Relaxed structures: BaZn2P2

In BaZn2P2, one P atom in 10 was replaced by As or Se. All runs used one cell of 25 atoms, in which the atoms and the lattice relaxed.

BaZn2P2 (I4/mmm), relaxed in r2SCAN+D3(BJ):
{"group": "I4/mmm", "cell": {"a": 3.975, "c": 13.173}, "sites": [["Ba", "2a", 0, 0, 0], ["P", "4e", 0, 0, 0.3594], ["Zn", "4d", 0, 0.5, 0.25]]}

As substituting for P in BaZn2P2 (I4/mmm), 1 in 10, relaxed in r2SCAN:
{"group": "I4", "cell": {"a": 8.974, "c": 13.316}, "sites": [["As", "2a", 0, 0, 0.0376], ["Ba", "2a", 0, 0, 0.4005], ["Ba", "8c", 0.1011, 0.3017, 0.8991], ["P", "2a", 0, 0, 0.7578], ["P", "8c", 0.0991, 0.3, 0.5418], ["P", "8c", 0.1004, 0.3008, 0.2588], ["Zn", "4b", 0, 0.5, 0.1494], ["Zn", "8c", 0.0998, 0.8004, 0.6495], ["Zn", "8c", 0.1016, 0.7968, 0.1523]]}

As substituting for P in BaZn2P2 (I4/mmm), 1 in 10, relaxed in PBEsol:
{"group": "I4", "cell": {"a": 8.885, "c": 13.028}, "sites": [["As", "2a", 0, 0, 0.0345], ["Ba", "2a", 0, 0, 0.4005], ["Ba", "8c", 0.1014, 0.3021, 0.8989], ["P", "2a", 0, 0, 0.7608], ["P", "8c", 0.0993, 0.3, 0.5388], ["P", "8c", 0.1004, 0.3009, 0.2617], ["Zn", "4b", 0, 0.5, 0.1494], ["Zn", "8c", 0.0997, 0.8004, 0.6494], ["Zn", "8c", 0.1016, 0.7969, 0.1525]]}

Se substituting for P in BaZn2P2 (I4/mmm), 1 in 10, relaxed in r2SCAN:
{"group": "I4", "cell": {"a": 9.032, "c": 13.178}, "sites": [["Ba", "2a", 0, 0, 0.3991], ["Ba", "8c", 0.1004, 0.303, 0.8987], ["P", "2a", 0, 0, 0.7586], ["P", "8c", 0.0992, 0.3011, 0.2568], ["P", "8c", 0.1023, 0.299, 0.5403], ["Se", "2a", 0, 0, 0.0409], ["Zn", "4b", 0, 0.5, 0.1457], ["Zn", "8c", 0.0957, 0.8004, 0.6488], ["Zn", "8c", 0.1078, 0.7872, 0.1579]]}

Se substituting for P in BaZn2P2 (I4/mmm), 1 in 10, relaxed in PBEsol:
{"group": "I4", "cell": {"a": 8.924, "c": 12.926}, "sites": [["Ba", "2a", 0, 0, 0.5994], ["Ba", "8c", 0.1005, 0.3032, 0.0984], ["P", "2a", 0, 0, 0.9618], ["P", "8c", 0.0994, 0.3012, 0.4602], ["P", "8c", 0.1025, 0.2991, 0.7372], ["Se", "2a", 0, 0, 0.2377], ["Zn", "4b", 0, 0.5, 0.346], ["Zn", "8c", 0.0959, 0.8003, 0.849], ["Zn", "8c", 0.107, 0.7884, 0.3575]]}

Se substituting for P in BaZn2P2 (I4/mmm), 1 in 10, relaxed in r2SCAN+D3(BJ):
{"group": "I4", "cell": {"a": 8.965, "c": 13.08}, "sites": [["Ba", "2a", 0, 0, 0.5991], ["Ba", "8c", 0.1004, 0.303, 0.0987], ["P", "2a", 0, 0, 0.9596], ["P", "8c", 0.0993, 0.3012, 0.4578], ["P", "8c", 0.1025, 0.299, 0.7394], ["Se", "2a", 0, 0, 0.2401], ["Zn", "4b", 0, 0.5, 0.3458], ["Zn", "8c", 0.0958, 0.8004, 0.8488], ["Zn", "8c", 0.1075, 0.7876, 0.3578]]}
